Relaxed structures from a DFT study of interstitial B in MgAl2O4 (Fd-3m)

They can include metastable forms and reference structures, such as a clean host or a free molecule. Learned potentials proposed many of the starting structures, and made any amorphous part.

A periodic cell (Al24BMg12O48, atomic moments summing to 0.6 μB), relaxed in r2SCAN:
85
Lattice="-8.0847 -4.0424 4.0424 -4.0424 4.0424 8.0847 -4.0424 8.0847 -4.0424" pbc="T T T"
Al -6.076 8.113 -1.951
Al -4.014 6.148 -1.879
O -5.917 6.202 -1.881
O -9.831 4.022 -0.121
Al -2.057 2.033 0.031
Al -8.005 4.066 -0.018
O -4.156 6.188 -0.021
O -6.007 7.982 -0.01
O -3.966 1.923 0.139
O -6.13 4.169 0.138
O -7.931 5.94 0.102
Al -6.063 6.088 0.055
Mg -7.058 0.991 1.042
Mg -11.204 4.907 0.954
Mg -7.138 9.122 1.115
O -10.202 1.914 1.95
O -2.164 1.931 1.945
O -7.953 4.135 1.925
O -3.948 0.112 1.952
O -6.187 5.94 1.962
Al -8.139 6.012 1.984
O -8.265 7.851 2.044
O -8.232 -0.123 2.117
Al -4.057 2.02 2.056
Al -6.06 4.049 2.054
O -10.065 6.083 2.096
O -5.965 2.138 2.154
O -4.163 3.934 2.169
O -12.282 4.038 2.331
Mg -5.044 -1.035 3.069
Mg -9.106 3.063 3.051
Mg -5.071 7.087 3.057
B -8.345 9.976 3.701
O -8.235 -1.928 3.921
O -10.042 -0.122 3.92
O -8.247 6.137 3.906
O -10.091 7.876 3.893
Al -8.123 -0.023 4.034
Al -6.109 1.979 4.024
O -4.175 2.129 3.962
O -5.961 3.918 4.006
Al -10.167 6.022 4.018
Al -8.142 7.976 3.995
O -6.225 0.073 4.12
O -8.037 1.884 4.121
Al -4.023 4.046 4.051
Al -12.176 4.072 4.149
O -10.231 4.14 4.201
O -12.049 5.95 4.228
O -6.192 8.239 4.162
O -7.782 10.929 4.41
Mg -7.146 5.08 5.01
Mg -11.055 9.116 5.029
Mg -11.115 0.994 5.094
O -8.043 0.072 5.93
O -6.294 1.857 5.872
O -3.908 4.202 5.934
O -7.998 8.252 5.941
Al -6.117 -0.06 6.036
Al -8.136 1.975 6.05
O -12.016 4.17 6.022
O -10.187 5.947 5.966
Al -10.101 4.051 6.092
Al -12.094 6.086 6.094
Al -14.109 8.112 6.08
Al -6.094 8.085 6.06
O -10.005 2.139 6.191
O -8.155 3.918 6.192
O -5.992 6.137 6.165
O -14.032 6.2 6.246
O -12.172 7.978 6.157
Mg -5.471 3.39 6.67
Mg -9.09 -1.039 7.109
Mg -9.09 7.094 7.078
O -8.194 2.128 7.982
O -9.986 3.932 7.99
O -12.169 6.187 8
Al -10.099 2.018 8.099
Al -8.104 4.042 8.13
Al -14.02 6.137 8.149
O -10.201 0.109 8.208
O -12.013 1.925 8.187
O -6.222 4.19 8.239
O -10.206 1.934 9.995
Al -12.122 2.036 10.098

A periodic cell (Al24BMg12O48, atomic moments summing to 0.6 μB), relaxed in r2SCAN:
85
Lattice="-8.0847 -4.0424 4.0424 -4.0424 4.0424 8.0847 -4.0424 8.0847 -4.0424" pbc="T T T"
Al -4.027 6.127 -2.014
O -5.964 6.206 -1.977
O -10.008 3.994 -0.153
O -6.013 7.988 -0.153
Al -8.078 4.062 -0.095
Al -6.087 6.071 -0.082
O -4.225 6.189 -0.13
Al -2.031 2.075 0.008
O -6.171 4.182 0.022
O -7.999 5.988 -0.018
O -3.957 1.939 0.08
Mg -7.129 1.049 0.974
Mg -11.128 5.067 1.008
Mg -7.076 9.149 0.964
O -7.984 4.162 1.751
O -6.237 5.979 1.845
Al -8.122 6.103 1.808
O -3.957 0.14 1.875
O -2.158 1.938 1.887
Al -2.051 0.024 1.979
Al -10.098 0.077 2.022
O -10.2 2.028 1.95
Al -4.072 2.052 1.979
Al -6.094 4.052 1.956
O -8.228 8.035 2.04
O -8.192 -0.07 2.139
O -5.977 2.139 2.086
O -12.283 3.976 2.115
O -4.181 3.961 2.08
O -9.968 6.173 2.136
Mg -5.103 -0.957 2.966
Mg -9.05 3.206 3.092
Mg -5.18 7.071 3.084
O -10 -0.058 3.944
O -4.161 2.146 3.883
O -5.935 3.899 3.876
O -9.973 7.947 3.917
O -8.186 -1.87 3.956
Al -8.102 0.04 4.039
Al -6.072 2.025 4.003
Al -4.061 4.063 3.992
O -8.374 5.176 3.963
Al -10.208 5.993 4.02
Al -8.04 8.243 3.993
O -6.19 0.134 4.149
Al -12.23 4.039 4.058
O -12.087 5.968 4.132
B -7.652 6.265 4.065
O -7.984 1.946 4.161
O -10.421 4.067 4.177
O -6.091 8.381 4.173
O -7.96 10.077 4.153
Mg -11.156 1.061 5.017
Mg -11.118 9.094 5.017
Mg -6.799 4.752 5.339
O -3.996 4.182 5.928
O -10.249 5.947 5.909
O -7.971 0.131 5.963
O -6.19 1.965 5.956
O -12.123 4.169 5.984
Al -12.179 6.071 6.043
O -7.954 8.281 5.952
Al -6.071 0.036 6.059
Al -8.126 2.027 6.077
Al -10.189 4.03 6.064
O -12.264 7.99 6.109
O -10.038 2.127 6.181
O -8.253 3.902 6.229
O -14.08 6.225 6.157
O -5.927 6.22 6.238
Mg -9.136 -0.977 7.049
Mg -9.088 7.089 6.996
Mg -5.042 3.049 7.094
O -12.231 6.234 7.922
O -8.237 2.125 7.99
O -10.051 3.942 7.975
Al -10.152 2.038 8.075
Al -8.138 4.055 8.086
O -6.203 4.187 8.146
Al -14.117 6.163 8.109
O -10.259 0.125 8.174
O -12.058 1.93 8.185
O -10.256 1.927 9.977
Al -10.141 0.026 10.075
Al -12.14 2.063 10.111

A periodic cell (Al24BMg12O48, charge -1, atomic moments summing to 1.1 μB), relaxed in r2SCAN:
85
Lattice="-8.0847 -4.0424 4.0424 -4.0424 4.0424 8.0847 -4.0424 8.0847 -4.0424" pbc="T T T"
Al -4.098 6.079 -2.052
Al -2.076 4.096 -1.964
O -6.008 6.188 -1.979
O -6.086 7.985 -0.256
O -4.233 6.197 -0.23
O -10.021 3.995 -0.065
Al -2.078 2.086 0.012
Al -8.122 4.07 0.035
Al -6.098 6.089 -0.03
O -3.982 1.942 0.103
O -6.209 4.165 0.112
O -8.004 5.962 0.118
Mg -7.117 1.012 0.985
Mg -11.142 5.118 1.012
Mg -6.973 9.071 1.071
O -3.99 0.151 1.876
O -2.176 1.947 1.894
O -10.263 1.95 1.931
O -8.006 4.153 1.944
O -6.24 5.915 1.908
Al -2.094 0.011 1.954
Al -4.068 2.053 2.03
O -12.299 3.977 2.047
Al -6.092 4.04 2.024
Al -8.101 6.058 2.031
Al -10.08 8.08 2.018
O -5.977 2.139 2.138
O -9.979 6.173 2.139
O -8.186 7.975 2.146
O -8.231 -0.073 2.162
O -4.178 3.952 2.163
Mg -5.038 -0.98 3.034
Mg -9.123 3.033 3.058
Mg -5.279 6.844 3.283
Al -12.223 4.143 3.892
O -9.985 7.981 3.935
O -8.242 -1.859 3.956
O -10.053 -0.035 3.976
O -4.151 2.13 3.965
O -5.97 3.947 3.964
O -12.011 6.074 4.039
O -8.189 6.172 3.952
Al -8.109 0.044 4.063
Al -6.058 2.021 4.052
Al -4.054 4.032 4.104
Al -10.129 6.074 4.051
Al -8.104 8.095 4.067
O -6.166 0.12 4.153
O -7.955 1.934 4.164
O -10.287 4.145 4.167
O -6.23 8.212 4.241
O -8 10.005 4.159
Mg -11.133 9.07 5.045
Mg -11.227 1.212 5.14
Mg -7.111 5.042 5.107
O -10.237 5.954 5.939
O -7.911 0.094 5.954
O -6.149 1.918 5.97
B -12.479 4.173 5.958
O -3.966 4.177 6.031
O -8.033 8.211 5.969
Al -8.019 2.002 6.105
O -11.794 2.988 6.126
Al -10.14 3.947 6.065
Al -12.174 6.15 6.051
O -9.793 1.952 6.229
O -8.224 3.924 6.184
O -5.999 6.218 6.195
O -14.126 6.305 6.221
O -12.257 8.017 6.197
Mg -9.158 -0.921 7.022
Mg -5.069 3.045 7.11
Mg -9.146 7.092 7.076
O -8.161 2.16 8.028
O -10.024 3.911 7.967
O -12.274 6.255 8.038
Al -10.11 2.007 8.101
Al -8.126 4.064 8.08
Al -14.163 6.087 8.1
O -6.218 4.201 8.162
O -10.236 0.117 8.251
O -12.042 1.862 8.33
O -10.227 1.941 10.039
Al -10.145 0.052 10.164
Al -12.151 2.043 10.161

A periodic cell (Al24BMg12O48, charge +2, atomic moments summing to 0.6 μB), relaxed in r2SCAN:
85
Lattice="-8.0847 -4.0424 4.0424 -4.0424 4.0424 8.0847 -4.0424 8.0847 -4.0424" pbc="T T T"
Al -2.078 4.112 -1.989
Al -4.068 6.084 -2.023
O -5.949 6.201 -1.925
O -10.036 3.968 -0.145
O -4.167 6.182 -0.095
O -5.945 7.987 -0.107
Al -2.008 2.044 -0.009
Al -8.114 4.078 -0.032
Al -6.091 6.069 -0.033
O -3.916 1.944 0.095
O -6.213 4.152 0.091
O -8.001 5.988 0.068
Mg -11.108 5.067 1.023
Mg -7.07 9.1 0.992
O -3.913 0.149 1.903
O -10.283 1.939 1.908
O -2.101 1.95 1.894
O -8.027 4.221 1.885
O -6.226 5.926 1.855
Al -2.002 0.024 2.018
Al -3.992 2.017 1.996
Al -6.143 4.045 1.987
Al -8.114 6.092 1.988
O -12.235 3.95 2.128
O -4.231 3.896 2.085
O -10.011 6.199 2.147
O -8.171 7.999 2.148
Al -10.077 8.093 2.06
O -7.976 0.156 2.197
O -6.15 2.025 2.2
B -7.522 1.571 2.43
Mg -5.179 7.011 2.921
Mg -5.072 -0.967 2.996
Mg -9.184 3.119 2.953
O -8.16 -1.891 3.903
O -9.935 -0.077 3.926
O -7.881 1.871 3.9
O -4.131 2.148 3.893
O -5.945 3.945 3.914
O -8.171 6.197 3.927
O -9.994 7.992 3.938
Al -12.138 4.046 4.045
Al -4.047 4.073 3.994
Al -10.099 6.082 4.05
Al -8.087 8.091 4.051
O -7.971 9.979 4.136
Al -8.046 -0.067 4.152
O -6.136 0.121 4.222
Al -5.945 2.043 4.151
O -10.239 4.163 4.161
O -12.026 5.948 4.154
O -6.031 8.235 4.188
Mg -11.126 1.006 5.048
Mg -7.034 5.104 5.056
Mg -11.097 9.113 5.066
O -3.958 4.162 5.898
O -10.215 5.962 5.933
O -7.972 0.167 5.976
O -6.185 1.948 5.973
Al -10.054 4.055 6.022
Al -12.144 6.126 6.018
O -7.98 8.189 5.951
O -9.945 2.129 6.131
O -8.145 3.928 6.137
O -12.003 4.174 6.072
O -14.069 6.208 6.132
O -5.864 6.276 6.149
O -12.268 8.017 6.123
Al -8.059 2.044 6.168
Mg -9.089 -0.992 7.097
Mg -5.029 3.052 7.094
Mg -9.134 7.073 7.08
O -9.937 3.936 7.927
O -12.276 6.249 7.897
O -8.172 2.157 8.005
O -10.254 0.161 8.14
Al -10.071 2.042 8.069
Al -8.07 4.08 8.085
Al -14.172 6.122 8.058
O -12.012 2.068 8.188
O -6.156 4.194 8.175
Mg -11.687 4.51 8.356
O -10.231 1.928 9.974
Al -10.111 0.014 10.073
Al -12.094 1.962 10.109

A periodic cell (Al52BMg26O104, charge +3), relaxed in r2SCAN:
183
Lattice="12.1271 4.0424 0 4.0424 0 12.1271 0 -12.1271 4.0424" pbc="T T T"
Mg 9.116 1.009 1.026
O 1.915 -2.116 1.905
O 9.982 -2.132 1.942
O 4.149 0.081 1.883
O 12.232 0.133 1.937
Al 2.014 -4.014 2.027
Al 8.078 -2.033 2.042
Al 6.094 -0.022 2.018
Al 12.137 2.042 2.031
O 3.933 -4.125 2.124
O 6.174 -1.91 2.132
O 7.981 -0.111 2.131
O 10.229 2.145 2.134
Mg 3.035 -1.036 3.037
Mg 11.112 -1.006 3.044
Mg 7.059 -5.073 3.052
O 6.237 -8.221 3.903
O 3.921 -5.908 3.927
O 12.051 -5.946 3.936
O 10.215 -4.16 3.947
O 2.128 -4.125 3.943
O 7.965 -1.907 3.949
O 6.171 -0.105 3.923
O 12.021 2.159 3.933
Al 8.105 -8.089 4.041
Al 10.123 -6.069 4.038
Al 2.01 -6.01 4.028
Al 4.049 -4.025 4.037
Al 12.109 -4.048 4.031
Al 6.067 -2.014 4.044
Al 8.089 0.01 4.044
Al 10.11 2.033 4.044
O 12.256 -2.156 4.14
O 1.939 0.14 4.127
O 4.171 -10.069 4.184
O 2.063 -7.959 4.181
O 10.006 -7.967 4.161
Mg 4.464 -7.701 4.212
O 8.199 -6.178 4.17
O 5.952 -3.936 4.173
O 4.164 -2.126 4.157
O 9.997 0.123 4.157
O 8.192 1.931 4.157
Mg 13.114 1.037 5.047
Mg 1.04 -11.099 5.069
Mg 9.062 -3.056 5.056
Mg 5.075 0.985 5.067
O 12.244 -3.941 5.938
O 5.951 -10.22 5.96
O 8.202 -7.966 5.966
O 1.895 -6.166 5.951
O 10.022 -6.17 5.955
Al 8.172 -6.099 6.042
O 4.151 -3.919 5.958
O 5.954 -2.124 5.966
O 8.188 0.13 5.955
O 9.997 1.93 5.96
Al 4.087 -10.239 6.067
Al 10.133 -8.091 6.062
Al 1.947 -8.035 6.078
O 4.17 -7.866 6.148
Al 6.029 -3.991 6.059
Al 4.033 -2.001 6.06
Al 12.097 -2.006 6.055
Al 10.099 0.01 6.06
O 2.239 -9.902 6.153
O 12.04 -8.173 6.174
O 5.952 -6.091 6.182
O 7.902 -4.237 6.157
O 2.126 -1.908 6.167
O 10.203 -1.922 6.16
O 3.927 -0.106 6.163
O 12.019 -0.114 6.168
B 4.807 -6.712 6.571
Mg 2.907 -4.924 7.002
Mg 7.078 -9.088 7.075
Mg 11.118 -5.047 7.075
Mg 7.081 -0.998 7.067
O 4.244 -6.227 7.796
O 3.986 -9.97 7.938
O 2.204 -8.157 7.953
O 10.231 -8.179 7.968
O 7.981 -5.984 7.953
O 6.166 -4.191 7.975
O 3.923 -1.919 7.966
O 12.018 -1.925 7.964
O 10.213 -0.121 7.964
Al 2.02 -10.108 8.084
Al 12.137 -8.072 8.077
Al 8.099 -4.027 8.075
Al 10.104 -2.021 8.076
Al 4.029 -0.007 8.076
Al 12.111 0.002 8.09
Al 14.14 2.035 8.088
Al 4.038 -8.179 8.246
O 5.948 -7.946 8.249
O 12.27 -6.142 8.171
O 9.983 -3.939 8.174
O 8.184 -2.146 8.174
O 5.938 0.096 8.171
O 14.023 0.115 8.222
O 12.238 1.908 8.193
Al 6.201 -6.017 8.259
Mg 9.13 -7.093 9.106
Mg 5.041 -3.024 9.098
Mg 13.137 -3.019 9.106
Mg 9.108 1.01 9.077
O 4.134 -7.905 10.031
O 12.253 -7.95 9.98
O 5.902 -6.144 10.043
O 14.067 -6.142 9.969
O 8.182 -3.956 9.975
O 9.983 -2.14 9.984
O 4.132 0.093 9.982
O 12.239 0.093 10
O 14.05 1.901 9.998
Al 2.027 -12.118 10.099
Al 8.096 -10.098 10.105
Al 12.137 -6.048 10.103
Al 10.105 -4.046 10.101
Al 8.08 -2.028 10.092
Al 6.041 -0.029 10.082
Al 14.144 0.003 10.117
Al 12.148 2.009 10.102
O 6.157 -9.972 10.216
O 7.964 -8.17 10.231
Al 6.09 -8.094 10.165
O 10.222 -5.954 10.211
O 3.949 -4.192 10.218
O 12.021 -4.145 10.212
O 6.171 -1.915 10.212
O 14.303 -1.927 10.22
O 7.97 -0.095 10.205
O 10.236 2.117 10.204
Al 4.036 -6.045 10.337
Mg 11.136 -9.083 11.111
Mg 11.104 -1.017 11.113
Mg 15.15 3.033 11.12
Mg 3.002 -9.091 11.158
Mg 7.092 -5.022 11.169
O 7.959 -9.981 12.03
O 6.169 -8.187 12.047
O 14.253 -8.19 12.002
O 12.024 -5.952 12.01
O 10.205 -4.158 12.009
O 7.975 -1.916 11.998
O 6.192 -0.083 12.009
O 14.264 -0.115 12.02
O 12.047 2.117 12.019
Al 6.041 -10.131 12.11
Al 8.088 -8.092 12.149
Al 10.117 -6.062 12.124
O 3.921 -5.939 12.124
Al 12.117 -4.041 12.139
Al 6.061 -2.013 12.128
Al 8.09 -0.027 12.094
Al 10.17 2.006 12.111
O 4.135 -10.22 12.22
O 9.98 -7.987 12.248
Al 4.034 -4.005 12.175
O 5.941 -3.924 12.248
O 4.152 -2.118 12.239
O 12.226 -2.127 12.246
Al 14.115 -2.012 12.178
O 9.977 0.127 12.228
O 8.184 -6.198 12.258
O 14.033 -3.918 12.257
Mg 13.15 -7.067 13.131
Mg 9.105 -3.02 13.13
Mg 5.061 -7.074 13.194
O 5.898 -10.271 13.983
O 9.996 -6.182 14.03
Al 4.015 -10.127 14.133
Al 10.18 -8.099 14.116
Al 8.086 -6.003 14.127
O 12.222 -3.941 14.052
O 12.054 -8.204 14.247
O 8.202 -7.974 14.188
Al 14.131 -4.043 14.165
O 3.944 -8.206 14.276
O 14.26 -5.953 14.266
O 6.177 -5.927 14.261
Mg 6.947 -9.23 15.065

A periodic cell (Al52BMg26O104, charge +1), relaxed in r2SCAN:
183
Lattice="12.1271 4.0424 0 4.0424 0 12.1271 0 -12.1271 4.0424" pbc="T T T"
Mg 9.093 1 1.003
O 1.906 -2.118 1.909
O 9.996 -2.112 1.897
O 4.249 0.073 1.901
O 12.228 0.12 1.888
Al 2.025 -4.02 2.01
Al 8.095 -2.021 2.023
Al 6.118 -0.03 2.007
O 3.932 -4.139 2.124
O 6.197 -1.923 2.129
O 7.996 -0.115 2.136
Al 12.102 1.993 2.056
O 10.182 2.106 2.153
Mg 7.075 -5.042 3.023
Mg 3.041 -0.985 3.017
Mg 11.096 -0.984 3.021
O 11.956 -5.89 3.842
O 6.193 -8.194 3.927
O 3.921 -5.938 3.931
O 2.132 -4.119 3.915
O 10.198 -4.113 3.916
O 7.978 -1.906 3.937
O 6.183 -0.103 3.926
Al 8.102 -8.079 4.023
Al 2.011 -6.01 4.013
Al 10.078 -6.014 4.014
Al 4.047 -4.021 4.032
Al 12.106 -3.997 4.024
Al 6.073 -2.015 4.039
O 12.005 2.12 3.963
O 4.245 -10.214 4.112
O 10.084 -7.96 4.148
O 8.203 -6.176 4.136
O 5.956 -3.926 4.147
O 4.158 -2.111 4.147
O 12.242 -2.084 4.125
Al 8.084 0 4.053
Al 10.091 2.015 4.064
O 1.909 -7.949 4.177
O 1.915 0.143 4.168
O 9.986 0.115 4.169
O 8.186 1.913 4.168
Mg 0.446 -11.561 4.59
Mg 5.053 -7.071 5.03
Mg 9.088 -3.018 5.062
Mg 5.056 1 5.053
Mg 13.14 1.013 5.064
B 2.209 -10.352 5.83
O 6.035 -10.211 5.947
O 8.21 -7.974 5.928
O 10.008 -6.171 5.943
O 1.909 -6.073 5.943
O 4.162 -3.916 5.943
O 12.214 -3.812 5.942
O 1.026 -10.123 6.011
Al 4.219 -10.12 6.048
O 5.961 -2.124 5.953
Al 12.086 -1.957 6.043
O 8.176 0.121 5.964
O 9.974 1.919 5.97
Al 10.081 -8.098 6.096
Al 1.992 -7.88 6.053
Al 8.096 -6.058 6.055
Al 6.069 -4.04 6.053
Al 4.058 -2.013 6.06
Al 10.081 0.017 6.078
Al 14.146 4.02 6.107
O 11.959 -8.273 6.22
O 3.889 -8.203 6.157
O 6.173 -5.961 6.159
O 7.974 -4.159 6.165
O 2.144 -1.912 6.174
O 10.193 -1.883 6.171
O 3.93 -0.104 6.185
O 11.996 -0.083 6.173
Mg 11.196 -5.077 7.043
Mg 7.117 -9.077 7.083
Mg 3.057 -5.007 7.077
Mg 7.074 -1.009 7.082
O 2.077 -8.262 7.902
O 3.895 -10.003 7.966
O 10.196 -8.198 8
O 7.969 -5.968 7.963
O 6.171 -4.163 7.964
O 3.938 -1.911 7.985
O 12.014 -1.899 7.964
O 10.203 -0.107 7.982
Al 4.043 -8.09 8.07
Al 12.109 -8.093 8.116
Al 6.062 -6.068 8.067
Al 8.095 -4.054 8.074
Al 10.103 -2.028 8.076
Al 4.047 -0.007 8.1
Al 12.111 0.004 8.08
Al 14.144 2.005 8.07
O 5.938 -7.988 8.175
O 4.132 -6.191 8.172
O 10.012 -3.951 8.176
O 8.191 -2.142 8.19
O 5.947 0.111 8.21
O 14.029 0.106 8.178
O 12.232 1.911 8.177
Al 2.001 -10.107 8.289
O 12.223 -6.177 8.304
Mg 9.084 -7.064 9.109
Mg 5.075 -3.028 9.091
Mg 13.114 -3.038 9.082
Mg 9.094 1.023 9.095
O 4.126 -7.982 9.97
O 12.247 -7.994 10.032
O 5.938 -6.179 9.978
O 8.19 -3.94 9.984
O 9.995 -2.143 9.984
O 12.23 0.104 9.981
O 14.014 1.879 9.957
Al 8.069 -10.099 10.113
Al 6.053 -8.086 10.101
O 14.041 -6.178 10.095
Al 4.033 -6.06 10.091
Al 10.103 -4.049 10.096
Al 8.091 -2.026 10.098
Al 6.088 0.017 10.101
Al 14.135 -0.017 10.081
O 4.157 0.125 10.066
Al 12.124 2.019 10.076
O 6.154 -9.992 10.219
O 7.956 -8.187 10.217
Al 12.088 -6.077 10.162
O 10.194 -5.956 10.239
O 12.017 -4.157 10.224
O 3.928 -4.142 10.196
O 6.177 -1.895 10.223
O 14.252 -1.918 10.192
O 7.984 -0.107 10.215
O 10.237 2.142 10.192
Mg 15.093 2.962 11.035
Mg 11.094 -9.097 11.129
Mg 7.063 -5.054 11.105
Mg 11.125 -1.027 11.092
Mg 3.05 -9.07 11.161
O 7.961 -9.987 12.024
O 6.152 -8.187 12.012
O 14.268 -8.21 12.047
O 3.929 -5.943 11.994
O 11.995 -5.946 12.036
O 10.207 -4.143 12.014
O 7.984 -1.904 12.012
O 6.192 -0.084 12.036
O 14.261 -0.097 11.993
O 12.056 2.143 11.993
Al 6.063 -10.097 12.133
Al 8.07 -8.076 12.133
Al 10.084 -6.05 12.14
Al 4.038 -4.03 12.107
Al 12.116 -4.028 12.127
Al 6.085 -2.019 12.129
Al 14.143 -2.011 12.115
Al 8.131 0.002 12.12
Al 10.162 2.016 12.09
O 4.151 -10.225 12.248
O 9.981 -7.964 12.243
O 8.176 -6.167 12.242
O 5.943 -3.914 12.221
O 14.031 -3.912 12.229
O 4.151 -2.063 12.237
O 12.24 -2.121 12.23
O 10.05 0.11 12.223
Mg 13.131 -7.064 13.125
Mg 5.054 -7.042 13.126
Mg 9.102 -3.022 13.138
O 5.952 -10.2 14.043
O 8.185 -7.967 14.048
O 9.987 -6.166 14.045
O 12.234 -3.919 14.032
Al 4.024 -10.056 14.116
Al 10.105 -8.076 14.145
Al 8.081 -6.054 14.149
Al 14.139 -4.016 14.131
O 3.925 -8.15 14.233
O 6.171 -5.929 14.248
O 14.231 -5.919 14.22
O 12.034 -8.19 14.251
Mg 7.079 -9.097 15.181

A periodic cell (Al52BMg26O104, charge -1, atomic moments summing to 1.2 μB), relaxed in r2SCAN:
183
Lattice="12.1271 4.0424 0 4.0424 0 12.1271 0 -12.1271 4.0424" pbc="T T T"
Mg 9.087 1.035 0.994
O 1.906 -2.108 1.924
O 9.997 -2.143 1.908
O 4.176 0.1 1.885
O 12.24 0.133 1.932
Al 2.02 -4.02 2.028
Al 8.08 -2.018 1.992
Al 6.084 -0.01 1.976
Al 12.122 2.04 2.035
O 3.93 -4.132 2.119
O 6.173 -1.914 2.11
O 7.989 -0.11 2.117
O 10.211 2.158 2.131
Mg 7.062 -5.052 3.023
Mg 3.041 -0.992 3.021
Mg 11.103 -1.001 3.018
O 6.165 -8.169 3.931
O 12.022 -5.98 3.883
O 3.948 -5.94 3.898
O 10.22 -4.154 3.898
O 2.125 -4.145 3.925
O 7.96 -1.915 3.902
O 6.181 -0.115 3.91
O 12.015 2.146 3.943
Al 2.043 -6.073 4.008
Al 12.154 -4.069 3.977
Al 4.03 -4.038 4.031
Al 6.056 -2.02 4.021
Al 8.09 -0.001 4.029
Al 10.104 2.033 4.038
O 4.178 -10.227 4.135
O 1.945 -7.983 4.082
Al 8.074 -8.037 4.071
Al 10.117 -6.043 4.055
O 5.939 -3.93 4.139
O 4.144 -2.127 4.14
O 12.246 -2.136 4.093
O 9.999 0.133 4.137
O 8.193 1.92 4.145
O 9.998 -7.937 4.172
O 8.197 -6.14 4.164
O 1.915 0.113 4.152
Mg 5.028 -7.067 5.039
Mg 9.043 -3.077 5.003
Mg 5.074 0.997 5.042
Mg 1.005 -11.095 5.053
Mg 13.125 1.002 5.066
O 12.269 -4.025 5.798
O 5.975 -10.229 5.932
O 1.965 -6.199 5.866
O 4.119 -3.939 5.946
O 5.935 -2.136 5.934
O 8.181 0.127 5.942
Al 4.063 -10.118 6.047
Al 2.025 -8.09 6.034
O 8.198 -7.936 5.973
O 10.013 -6.121 5.98
Al 12.099 -2.059 5.965
O 9.996 1.909 5.957
Al 10.112 -8.04 6.08
Al 8.083 -6.04 6.078
Al 6.027 -4.053 6.052
Al 4.03 -2.025 6.05
O 10.091 -1.878 6.059
Al 10.108 -0.009 6.062
Al 8.089 2.022 6.057
O 2.158 -10.011 6.159
O 3.95 -8.217 6.156
O 12.02 -8.177 6.181
O 6.145 -5.958 6.16
O 7.923 -4.153 6.173
O 2.125 -1.906 6.172
O 3.936 -0.108 6.158
O 12.013 -0.12 6.212
Mg 7.05 -1.005 7.036
Mg 7.077 -9.092 7.056
Mg 2.975 -5.074 7.085
Mg 11.175 -4.903 7.136
B 11.99 -2.416 7.939
O 3.963 -10.032 7.957
O 2.201 -8.246 7.973
O 10.213 -8.182 7.986
O 7.903 -5.982 7.975
O 6.109 -4.17 7.967
Al 9.938 -2.091 8.009
O 3.942 -1.902 7.955
O 10.219 -0.154 7.991
Al 2.038 -10.118 8.072
Al 4.058 -8.111 8.073
Al 12.124 -8.066 8.087
Al 6.022 -6.083 8.067
Al 7.984 -4.082 8.108
Al 4.053 -0.005 8.071
Al 14.16 2.042 8.095
O 5.945 -7.994 8.193
O 4.135 -6.188 8.2
O 12.244 -6.166 8.198
O 9.81 -4.044 8.212
O 8.088 -2.156 8.182
Al 12.133 0.033 8.197
O 5.958 0.108 8.183
O 14.049 0.146 8.238
O 12.246 1.947 8.213
Mg 9.076 -7.055 9.081
Mg 5.037 -3.017 9.097
O 12.197 -1.624 9.065
Mg 9.116 1.007 9.105
Mg 13.369 -3.223 9.341
O 4.153 -7.989 10.005
O 12.24 -7.97 9.998
O 5.948 -6.19 9.997
O 14.044 -6.163 9.998
O 8.095 -3.954 10.018
O 9.865 -2.181 9.997
O 4.161 0.112 9.979
O 14.104 2 9.993
Al 2.024 -12.121 10.1
Al 6.064 -8.096 10.104
Al 4.075 -6.051 10.135
Al 12.111 -6.071 10.112
Al 10.046 -4.056 10.098
Al 8.031 -2.042 10.116
Al 6.065 0.007 10.103
Al 12.171 2.125 10.145
O 6.177 -10.002 10.214
O 7.976 -8.197 10.211
O 10.193 -5.971 10.226
O 3.96 -4.128 10.246
O 6.141 -1.896 10.226
O 7.962 -0.11 10.201
Al 14.164 0.048 10.151
O 12.297 0.348 10.18
O 10.223 2.17 10.214
O 11.991 -4.202 10.264
O 14.37 -1.898 10.3
Mg 11.2 -1.077 10.919
Mg 3.058 -9.122 11.137
Mg 11.116 -9.092 11.115
Mg 15.185 3.083 11.15
Mg 7.03 -5.069 11.15
O 7.988 -10.002 12.017
O 6.181 -8.205 12.013
O 14.269 -8.176 12.001
O 12.003 -5.973 12.032
O 10.188 -4.165 12.02
O 7.943 -1.902 12.024
O 6.173 -0.087 12.016
Al 6.079 -10.115 12.123
Al 8.092 -8.089 12.122
Al 10.098 -6.068 12.123
O 3.983 -5.936 12.065
Al 12.104 -4.05 12.13
Al 6.052 -1.994 12.142
O 14.295 -0.09 12.06
Al 8.111 -0.006 12.104
Al 10.131 2.014 12.109
O 12.028 2.222 12.06
O 4.169 -10.229 12.229
O 9.995 -7.975 12.236
O 8.186 -6.18 12.233
Al 4.057 -4.025 12.152
O 14.041 -3.94 12.22
O 12.247 -2.135 12.219
Al 14.179 -2.009 12.152
O 10.034 0.086 12.182
O 5.951 -3.906 12.256
O 4.152 -2.106 12.259
Mg 5.081 -7.085 13.148
Mg 13.145 -7.071 13.129
Mg 9.086 -3.016 13.114
O 5.962 -10.217 14.022
O 8.193 -7.968 14.027
O 9.988 -6.165 14.03
O 12.231 -3.937 14.027
Al 4.043 -10.121 14.128
Al 8.087 -6.049 14.133
Al 14.144 -4.055 14.131
O 3.934 -8.211 14.221
Al 10.099 -8.068 14.153
O 14.257 -5.957 14.242
O 6.184 -5.936 14.239
O 12.018 -8.139 14.277
Mg 7.105 -9.119 15.136
